Tetragonal K2Cd2Cl3I3 from first principles

K2Cd2Cl3I3 was modelled from Cs2Pb2Cl3I3 (P-4m2; itself made from CsPbI3 by substitution) by replacing Pb by Cd, then replacing Cs by K.

PBE: plane-wave DFT (VASP), gave the structure
HSE06: hybrid DFT (our DFT code), at the PBE geometry
PET-OMat-S: machine-learned potential, relaxed for itself

Computing times, on virtual CPUs of a shared Intel Xeon (Granite Rapids) server
Method | k-points | One run
PBE (VASP) | 5×5×2 | not given
HSE06 (our DFT code) | 3×3×1 | 3 min on 1 CPU
PET-OMat-S | n/a | under 1 s on 1 CPU
One run is the wall time to compute the 10-atom cell from scratch, at fixed geometry with those k-points, plus any analysis of its bands, orbitals and charges, which differs between methods.

An atom moved by 1.3 Å as the cell relaxed, so its bonds may not be those that it was built with. The cell's proportions changed by 51% as it relaxed. A machine-learned potential finds that this structure, once disturbed, distorts and gains at least 37 meV per atom. Spin-orbit coupling is left out of the properties listed below, though the crystal holds I. The formation energy's elemental references include the I2 molecule.

{"space_group": "P-4m2 (No. 115)", "abc_angstrom": [5.038, 5.038, 15.24], "angles": [90, 90, 90], "sites": [["Cl", "2g", 0.5, 0, 0.144], ["Cl", "1a", 0, 0, 0], ["I", "2g", 0, 0.5, 0.2763], ["I", "1d", 0, 0, 0.5], ["K", "1b", 0.5, 0.5, 0], ["K", "1c", 0.5, 0.5, 0.5], ["Cd", "2e", 0, 0, 0.1838]]}

Cd has 3 Cl at 2.59 to 2.80 and 2 I at 2.89 Å.

Property | Method and value
Band gap (eV) | PBE gives 1.08, HSE06 gives 1.99
Formation energy (eV/atom) | PBE gives −1.187, PET-OMat-S gives −1.266
Volume per atom (Å³) | PBE gives 38.68, PET-OMat-S gives 39.09
Harmonic-mean electron mass (m_e) | PBE gives 0.297

In PBE the gap is indirect; the valence edge is mainly I p; the conduction edge is mainly Cd s and I p.

At 0 K, PET-OMat-S finds a vibration that is very soft or unstable.